Relaxed structures: Ta2Fe3Ga

In Ta2Fe3Ga, one Ga atom in 6 was replaced by Al, Hg or Pb. All runs used one cell of 36 atoms, in which the atoms and the lattice relaxed.

Ta2Fe3Ga (P63/mmc), spin-polarized, relaxed in r2SCAN:
{"group": "P6_3/mmc", "cell": {"a": 4.836, "c": 8.033}, "sites": [["Fe", "6h", 0.1724, 0.3447, 0.25], ["Ga", "2a", 0, 0, 0], ["Ta", "4f", "1/3", "2/3", 0.5647]]}

Ta2Fe3Ga (P63/mmc), spin-polarized, relaxed in PBEsol:
{"group": "P6_3/mmc", "cell": {"a": 4.805, "c": 7.874}, "sites": [["Fe", "6h", 0.173, 0.346, 0.25], ["Ga", "2a", 0, 0, 0], ["Ta", "4f", "1/3", "2/3", 0.5648]]}

Al substituting for Ga in Ta2Fe3Ga (P63/mmc), 1 in 6, spin-polarized, relaxed in r2SCAN:
{"group": "P-31m", "cell": {"a": 8.381, "c": 8.03}, "sites": [["Al", "1a", 0, 0, 0], ["Fe", "6k", 0, 0.1722, 0.7505], ["Fe", "12l", 0.1609, 0.4941, 0.75], ["Ga", "1b", 0, 0, 0.5], ["Ga", "2c", "1/3", "2/3", 0], ["Ga", "2d", "1/3", "2/3", 0.5], ["Ta", "6k", 0, 0.3331, 0.0639], ["Ta", "6k", 0, 0.3333, 0.4349]]}

Al substituting for Ga in Ta2Fe3Ga (P63/mmc), 1 in 6, spin-polarized, relaxed in PBEsol:
{"group": "P-31m", "cell": {"a": 8.326, "c": 7.871}, "sites": [["Al", "1a", 0, 0, 0], ["Fe", "6k", 0, 0.1726, 0.7505], ["Fe", "12l", 0.1603, 0.4935, 0.75], ["Ga", "1b", 0, 0, 0.5], ["Ga", "2c", "1/3", "2/3", 0], ["Ga", "2d", "1/3", "2/3", 0.5], ["Ta", "6k", 0, 0.3332, 0.0644], ["Ta", "6k", 0, 0.3334, 0.435]]}

Hg substituting for Ga in Ta2Fe3Ga (P63/mmc), 1 in 6, spin-polarized, relaxed in r2SCAN:
{"group": "P-31m", "cell": {"a": 8.401, "c": 8.093}, "sites": [["Fe", "6k", 0, 0.1757, 0.7417], ["Fe", "12l", 0.1612, 0.4953, 0.7497], ["Ga", "1b", 0, 0, 0.5], ["Ga", "2c", "1/3", "2/3", 0], ["Ga", "2d", "1/3", "2/3", 0.5], ["Hg", "1a", 0, 0, 0], ["Ta", "6k", 0, 0.3339, 0.4353], ["Ta", "6k", 0, 0.3379, 0.066]]}

Hg substituting for Ga in Ta2Fe3Ga (P63/mmc), 1 in 6, spin-polarized, relaxed in PBEsol:
{"group": "P-31m", "cell": {"a": 8.344, "c": 7.932}, "sites": [["Fe", "6k", 0, 0.177, 0.7409], ["Fe", "12l", 0.1609, 0.4947, 0.75], ["Ga", "1b", 0, 0, 0.5], ["Ga", "2c", "1/3", "2/3", 0], ["Ga", "2d", "1/3", "2/3", 0.5], ["Hg", "1a", 0, 0, 0], ["Ta", "6k", 0, 0.3338, 0.4345], ["Ta", "6k", 0, 0.3376, 0.0661]]}

Pb substituting for Ga in Ta2Fe3Ga (P63/mmc), 1 in 6, spin-polarized, relaxed in r2SCAN:
{"group": "P-31m", "cell": {"a": 8.428, "c": 8.11}, "sites": [["Fe", "6k", 0, 0.1774, 0.7396], ["Fe", "12l", 0.1615, 0.4958, 0.7489], ["Ga", "1b", 0, 0, 0.5], ["Ga", "2c", "1/3", "2/3", 0], ["Ga", "2d", "1/3", "2/3", 0.5], ["Pb", "1a", 0, 0, 0], ["Ta", "6k", 0, 0.3341, 0.4344], ["Ta", "6k", 0, 0.3409, 0.0662]]}

Pb substituting for Ga in Ta2Fe3Ga (P63/mmc), 1 in 6, spin-polarized, relaxed in PBEsol:
{"group": "P-31m", "cell": {"a": 8.371, "c": 7.935}, "sites": [["Fe", "6k", 0, 0.1792, 0.7389], ["Fe", "12l", 0.1607, 0.4952, 0.7496], ["Ga", "1b", 0, 0, 0.5], ["Ga", "2c", "1/3", "2/3", 0], ["Ga", "2d", "1/3", "2/3", 0.5], ["Pb", "1a", 0, 0, 0], ["Ta", "6k", 0, 0.3337, 0.4357], ["Ta", "6k", 0, 0.341, 0.0678]]}
